Relaxed structures: HfGeN2O

Films of HfGeN2O with (010) faces were cut to different thicknesses. Each has the bulk's composition, and bare surfaces. Indices refer to the conventional cell of the ordered crystal (Cc). The in-plane lattice was held at the bulk's, and all atoms relaxed.

The (010) surface of HfGeN2O (Cc), 6.2 Å film, relaxed in PBE (VASP):
20
Lattice="5.4596 -0.0007 0 -0.0603 10.2701 0 0 0 18.5878" pbc="T T F"
O 4.263 5.065 6.448
Hf 4.789 3.215 6.866
N 1.087 7.04 6.959
N 1.207 3.158 7.139
Ge 4.899 6.53 7.208
N 3.77 7.436 8.265
Ge 1.984 7.011 8.537
N 4.052 2.977 8.697
Hf 2.05 3.515 8.897
O 4.69 0.263 9.244
O 1.93 5.399 9.344
Hf 4.75 8.65 9.691
N 1.292 8.113 9.891
Ge 4.744 1.876 10.051
N 1.07 2.301 10.323
Ge 2.2 1.396 11.38
N 3.907 8.293 11.448
N 3.847 1.905 11.629
Hf 2.03 8.35 11.721
O 1.503 10.2 12.14

The (010) surface of HfGeN2O (Cc), 9.3 Å film, relaxed in PBE (VASP):
30
Lattice="5.4596 -0.0007 0 -0.0603 10.2701 0 0 0 21.7014" pbc="T T F"
O 4.509 5.109 6.414
Hf 4.837 3.183 6.735
N 1.242 2.954 6.969
Ge 4.825 6.56 7.363
N 0.734 7.631 7.639
N 3.654 7.319 8.433
N 4.076 2.832 8.53
Hf 2.05 3.343 8.75
Ge 1.941 6.981 8.875
O 1.744 5.218 9.117
O 4.597 0.142 9.446
Hf 4.971 8.523 9.631
Ge 4.77 1.831 9.948
N 1.085 2.242 10.219
N 1.411 8.018 10.279
N 4.14 8.017 11.422
N 3.815 2.242 11.482
Ge 2.04 1.832 11.754
Hf 2.241 8.523 12.07
O 1.867 0.142 12.256
O 4.474 5.218 12.584
Ge 4.671 6.98 12.826
Hf 4.78 3.342 12.952
N 1.346 2.832 13.171
N 0.924 7.319 13.268
N 3.464 7.631 14.062
Ge 2.095 6.56 14.338
N 3.972 2.954 14.732
Hf 2.107 3.183 14.967
O 1.779 5.109 15.288

The (010) surface of HfGeN2O (Cc), 12.5 Å film, relaxed in PBE (VASP):
40
Lattice="5.4596 -0.0007 0 -0.0603 10.2701 0 0 0 24.8149" pbc="T T F"
O 4.469 5.092 6.445
Hf 4.825 3.157 6.724
N 1.227 2.927 6.978
Ge 4.8 6.541 7.387
N 0.706 7.624 7.614
N 4.057 2.756 8.498
N 3.638 7.269 8.498
Hf 2.043 3.318 8.755
Ge 1.899 6.952 8.841
O 1.698 5.199 9.097
O 4.596 0.086 9.508
Hf 4.899 8.47 9.742
Ge 4.769 1.805 9.942
N 1.063 2.279 10.254
N 1.371 7.99 10.254
N 3.823 2.307 11.434
N 4.129 8.048 11.62
Ge 2.066 1.891 11.8
Hf 2.171 8.544 12
O 1.876 0.168 12.184
O 4.576 5.303 12.631
Hf 4.931 3.409 12.815
Ge 4.765 7.025 13.015
N 1.429 2.913 13.195
N 1.063 7.442 13.381
N 4.131 2.855 14.561
N 3.763 7.414 14.561
Ge 2.009 6.94 14.872
Hf 2.199 3.335 15.073
O 1.837 5.222 15.307
O 4.458 0.063 15.718
Ge 4.659 1.816 15.974
Hf 4.743 8.453 16.06
N 0.939 2.135 16.317
N 1.297 7.891 16.317
N 3.466 2.488 17.201
Ge 2.1 1.406 17.428
N 3.927 8.062 17.836
Hf 2.065 8.293 18.091
O 1.709 10.227 18.37
